Crystal record: MgBe3Se3Te (Pmm2)

MgBe3Se3Te was derived from CdZn3Se3Te (Pmm2; itself made from ZnSe by substitution) by replacing Cd by Mg, then replacing Zn by Be.

Method
Our DFT code relaxed the cell in r2SCAN, with our DFT code's soft PAW datasets, plane waves to 500 eV, Gaussian smearing of 0.02 eV. That geometry also served for the hybrid HSE06 (VASP). A copy was also relaxed with PBEsol (our DFT code) and the machine-learned potential PET-OMAD-S.

Computing times, on virtual CPUs of a shared AMD EPYC server
Method | k-points | One run
r2SCAN (our DFT code) | 6×6×2 | 35 s on 1 CPU
r2SCAN (VASP) | 6×6×2 | not given
PBEsol (our DFT code) | 6×6×2 | 21 s on 1 CPU
TPSS (VASP) | 6×6×2 | not given
rMS-RPBEl (VASP) | 6×6×2 | not given
HSE06 (VASP) | 4×4×1 | not given
TPSSh (VASP) | 4×4×1 | not given
PET-OMAD-S | n/a | under 1 s on 1 CPU
One run is the wall time to compute the 8-atom cell from scratch, at fixed geometry with those k-points, plus any analysis of its bands, orbitals and charges, which differs between methods.

Spin-orbit coupling is left out of the properties listed below, though the crystal holds Te.

Structure
data_MgBe3Se3Te
_symmetry_space_group_name_H-M 'Pmm2'
_symmetry_Int_Tables_number 25
_cell_length_a 3.851
_cell_length_b 3.854
_cell_length_c 11.135
_cell_angle_alpha 90
_cell_angle_beta 90
_cell_angle_gamma 90
loop_
_atom_site_label
_atom_site_fract_x
_atom_site_fract_y
_atom_site_fract_z
Be1 0 0 0.013
Be2 0.5 0.5 0.235
Be3 0 0 0.4968
Se1 0.5 0 0.1243
Se2 0.5 0 0.6068
Se3 0 0.5 0.9032
Mg1 0.5 0.5 0.7551
Te1 0 0.5 0.3658

Mg has 4 Se at 2.54 Å.

Stability
At 0 K, r2SCAN finds no imaginary vibration at the zone centre.

Properties
Property | Method and value
Band gap (eV) | r2SCAN gives 2.56, HSE06 gives 2.93, PBEsol gives 1.95
Formation energy (eV/atom) | r2SCAN gives −0.894, PBEsol gives −0.739, PET-OMAD-S gives −0.746
Volume per atom (Å³) | r2SCAN gives 20.66, PBEsol gives 20.27, PET-OMAD-S gives 20.29
Mean static permittivity | PBEsol gives 8.4
Bulk modulus (GPa) | PBEsol gives 65, PET-OMAD-S gives 63
Harmonic-mean electron mass (m_e) | r2SCAN gives 0.359, PBEsol gives 0.353

In r2SCAN the gap is direct; the valence edge is mainly Te p and Se p.